Relaxed structures: CsAcTe2

Films of CsAcTe2 with (11-20) faces were cut to different thicknesses. Each has the bulk's composition, and bare surfaces. Indices refer to the conventional cell of the ordered crystal (R-3m). The in-plane lattice was held at the bulk's, and all atoms relaxed.

CsAcTe2 (R-3m), relaxed in PBEsol:
{"group": "R-3m", "cell": {"a": 4.827, "c": 26.399}, "sites": [["Ac", "3b", 0, 0, 0.5], ["Cs", "3a", 0, 0, 0], ["Te", "6c", 0, 0, 0.2348]]}

The (11-20) surface of CsAcTe2 (R-3m), 4.8 Å film, relaxed in HSE06:
8
Lattice="9.3771 0.0038 0 -2.5614 8.0871 0 0 0 15.4137" pbc="T T F"
Cs -1.281 4.044 6.309
Te 2.114 1.74 6.382
Te 4.702 6.351 6.382
Ac 4.689 0.002 7.287
Ac 3.408 4.045 8.127
Te 5.982 2.308 9.031
Te 0.833 5.783 9.031
Cs 0 0 9.104

The (11-20) surface of CsAcTe2 (R-3m), 4.8 Å film, relaxed in PBEsol:
8
Lattice="9.2304 0 0 -2.5245 7.9707 0 0 0 15.4137" pbc="T T F"
Cs -1.262 3.985 6.336
Te 2.042 1.761 6.416
Te 4.664 6.209 6.416
Ac 4.615 0 7.209
Ac 3.353 3.985 8.205
Te 5.926 2.224 8.998
Te 0.78 5.747 8.998
Cs 0 0 9.078

The (11-20) surface of CsAcTe2 (R-3m), 4.8 Å film, relaxed in r2SCAN:
8
Lattice="9.3963 0.0038 0 -2.5667 8.1038 0 0 0 15.4137" pbc="T T F"
Cs -1.283 4.052 6.288
Te 2.107 1.758 6.388
Te 4.723 6.35 6.388
Ac 4.698 0.002 7.262
Ac 3.415 4.054 8.152
Te 6.006 2.298 9.026
Te 0.824 5.809 9.026
Cs 0 0 9.125

The (11-20) surface of CsAcTe2 (R-3m), 7.2 Å film, relaxed in HSE06:
12
Lattice="9.3771 0.0038 0 -2.5614 8.0871 0 0 0 17.8274" pbc="T T F"
Cs -1.281 4.044 6.207
Te 2.269 2.029 6.463
Te 4.547 6.062 6.463
Ac 4.689 0.002 6.79
Cs 0 0 8.914
Te 6.116 1.998 8.914
Ac 3.408 4.045 8.914
Te 0.7 6.093 8.914
Ac 4.689 0.002 11.038
Te 2.269 2.029 11.364
Te 4.547 6.062 11.364
Cs -1.281 4.044 11.62

The (11-20) surface of CsAcTe2 (R-3m), 7.2 Å film, relaxed in PBEsol:
12
Lattice="9.2304 0 0 -2.5245 7.9707 0 0 0 17.8274" pbc="T T F"
Cs -1.262 3.985 6.282
Te 2.201 2.008 6.506
Te 4.505 5.963 6.506
Ac 4.615 0 6.794
Cs 0 0 8.914
Te 6.033 1.958 8.914
Ac 3.353 3.985 8.914
Te 0.673 6.012 8.914
Ac 4.615 0 11.034
Te 2.201 2.008 11.321
Te 4.505 5.963 11.321
Cs -1.262 3.985 11.545

The (11-20) surface of CsAcTe2 (R-3m), 7.2 Å film, relaxed in r2SCAN:
12
Lattice="9.3963 0.0038 0 -2.5667 8.1038 0 0 0 17.8274" pbc="T T F"
Cs -1.283 4.052 6.206
Te 2.264 2.032 6.462
Te 4.566 6.075 6.462
Ac 4.698 0.002 6.777
Cs 0 0 8.914
Te 6.131 2.002 8.914
Ac 3.415 4.054 8.914
Te 0.698 6.106 8.914
Ac 4.698 0.002 11.051
Te 2.264 2.032 11.365
Te 4.566 6.075 11.365
Cs -1.283 4.052 11.622

The (11-20) surface of CsAcTe2 (R-3m), 9.7 Å film, relaxed in HSE06:
16
Lattice="9.3771 0.0038 0 -2.5614 8.0871 0 0 0 20.241" pbc="T T F"
Cs -1.281 4.044 6.306
Te 2.244 2.002 6.377
Te 4.571 6.088 6.377
Ac 4.689 0.002 6.924
Ac 3.408 4.045 8.633
Cs 0 0 8.705
Te 6.038 1.972 9.007
Te 0.777 6.119 9.007
Te 2.058 2.075 11.234
Te 4.758 6.015 11.234
Cs -1.281 4.044 11.536
Ac 4.689 0.002 11.608
Ac 3.408 4.045 13.317
Cs 0 0 13.936
Te 5.852 2.045 13.864
Te 0.964 6.046 13.864

The (11-20) surface of CsAcTe2 (R-3m), 9.7 Å film, relaxed in PBEsol:
16
Lattice="9.2304 0 0 -2.5245 7.9707 0 0 0 20.241" pbc="T T F"
Te 2.169 1.979 6.45
Cs -1.262 3.985 6.401
Te 4.537 5.991 6.45
Ac 4.615 0 6.924
Ac 3.353 3.985 8.68
Cs 0 0 8.755
Te 5.958 1.926 9.018
Te 0.747 6.045 9.018
Te 2.01 2.059 11.223
Te 4.696 5.911 11.223
Cs -1.262 3.985 11.486
Ac 4.615 0 11.561
Ac 3.353 3.985 13.317
Cs 0 0 13.84
Te 5.799 2.006 13.791
Te 0.907 5.965 13.791

The (11-20) surface of CsAcTe2 (R-3m), 9.7 Å film, relaxed in r2SCAN:
16
Lattice="9.3963 0.0038 0 -2.5667 8.1038 0 0 0 20.241" pbc="T T F"
Cs -1.283 4.052 6.298
Te 2.237 2.009 6.377
Te 4.593 6.099 6.377
Ac 4.698 0.002 6.899
Ac 3.415 4.054 8.637
Cs 0 0 8.723
Te 6.055 1.972 8.996
Te 0.775 6.135 8.996
Te 2.058 2.084 11.245
Te 4.772 6.024 11.245
Cs -1.283 4.052 11.518
Ac 4.698 0.002 11.604
Ac 3.415 4.054 13.342
Cs 0 0 13.943
Te 5.877 2.047 13.864
Te 0.953 6.06 13.864
